Monoclinic Zr4CoNi3Si4 from first principles

This crystal was derived from Ti4CoNi3Si4 (Pm; itself made from TiNiSi by substitution) by replacing Ti by Zr.

Structure relaxed by PBE in the program VASP. Relaxed separately: the machine-learned potential MACE-MPA-0 and MS2 (VASP).

Computing times, on virtual CPUs of a shared server
Method | k-points | One run
PBE (VASP) | 5×9×5 | 2.1 min on 6 CPUs
MS2 (VASP) | 5×9×5 | 5.6 min on 16 CPUs
MACE-MPA-0 | n/a | under 1 s on 1 CPU
One run is the wall time to compute the 12-atom cell from scratch, at fixed geometry with those k-points, plus any analysis of its bands, orbitals and charges, which differs between methods.

The density of states is a broadened average over interpolated bands, and can be 20% or more from the value at the Fermi level itself. The properties listed below are for a state with no moment on Co or Ni.

The crystal is monoclinic, Pm (No. 6), with a = 6.491 Å, b = 3.814 Å, c = 7.274 Å, β = 90.1°. Its sites are Si 1b (0.223, 1/2, 0.606), 1a (0.777, 0, 0.389), 1b (0.726, 1/2, 0.888), 1a (0.277, 0, 0.115); Zr 1b (0.989, 1/2, 0.190), 1a (0.017, 0, 0.812), 1b (0.484, 1/2, 0.314), 1a (0.514, 0, 0.686); Co 1a (0.138, 0, 0.437); Ni 1b (0.856, 1/2, 0.564), 1b (0.356, 1/2, 0.937), 1a (0.643, 0, 0.062).

At 0 K, MACE-MPA-0 finds no imaginary vibration in a supercell of 48 atoms.

Method | Formation energy (eV/atom) | Volume per atom (Å³) | Bulk modulus (GPa) | Density of states within 0.4 eV of E_F (states/eV per atom)
PBE | −0.905 | 15.01 | n/a | 0.58
MACE-MPA-0 | −0.899 | 15.06 | 158 | n/a
MS2 | n/a | 14.64 | n/a | 0.50

It has no band gap in PBE, and the states at the Fermi level are mainly Zr d, Ni d and Co d.